Crystal record: ZrW2N3 (Cmc21)

This crystal was built from ZrMo2N3 (Cmc21; itself made from MoN by substitution) by replacing Mo by W.

Method
The geometry is from r2SCAN (VASP, 520 eV cutoff) under symmetry constraints. Values from PBEsol (VASP) and the machine-learned potential PET-MAD-S 1.6 follow a separate relaxation.

Computing times, on virtual CPUs of a shared Intel Xeon server
Method | k-points | One run
r2SCAN (VASP) | 10×5×10 | 2.9 min on 6 CPUs
PBEsol (VASP) | 10×5×10 | 3.6 min on 2 CPUs
PET-MAD-S 1.6 | n/a | under 1 s on 1 CPU
One run is the wall time to compute the 12-atom cell from scratch, at fixed geometry with those k-points, plus any analysis of its bands, orbitals and charges, which differs between methods.

The density of states is a broadened average over interpolated bands, and can be 20% or more from the value at the Fermi level itself.

Properties
Property | Method and value
Formation energy (eV/atom) | r2SCAN gives −0.717, PBEsol gives −0.813, PET-MAD-S 1.6 gives −0.715
Volume per atom (Å³) | r2SCAN gives 10.81, PBEsol gives 10.60, PET-MAD-S 1.6 gives 10.78
Bulk modulus (GPa) | PET-MAD-S 1.6 gives 296
Density of states within 0.4 eV of E_F (states/eV per atom) | r2SCAN gives 0.27, PBEsol gives 0.29

It has no band gap in r2SCAN, and the states at the Fermi level are mainly W d.

Stability
At 0 K, PET-MAD-S 1.6 finds it unstable, with imaginary vibration in a supercell of 24 atoms (down to 149i cm⁻¹).

Structure
The crystal is orthorhombic (Cmc21). Its primitive cell in extended XYZ format, in Å:
12
Lattice="2.9512 0 0 0 0 5.8455 1.4756 -7.5184 0" pbc="T T T"
N 1.476 -1.662 4.388
N 2.951 -0.76 1.483
N 1.476 -6.759 4.406
N 2.951 -5.857 1.466
N 2.951 -4.221 4.358
N 1.476 -3.297 1.436
Zr 2.951 -2.523 2.92
Zr 1.476 -4.995 5.843
W 2.951 -2.4 0.002
W 2.951 -7.427 2.923
W 1.476 -0.092 5.845
W 1.476 -5.118 2.925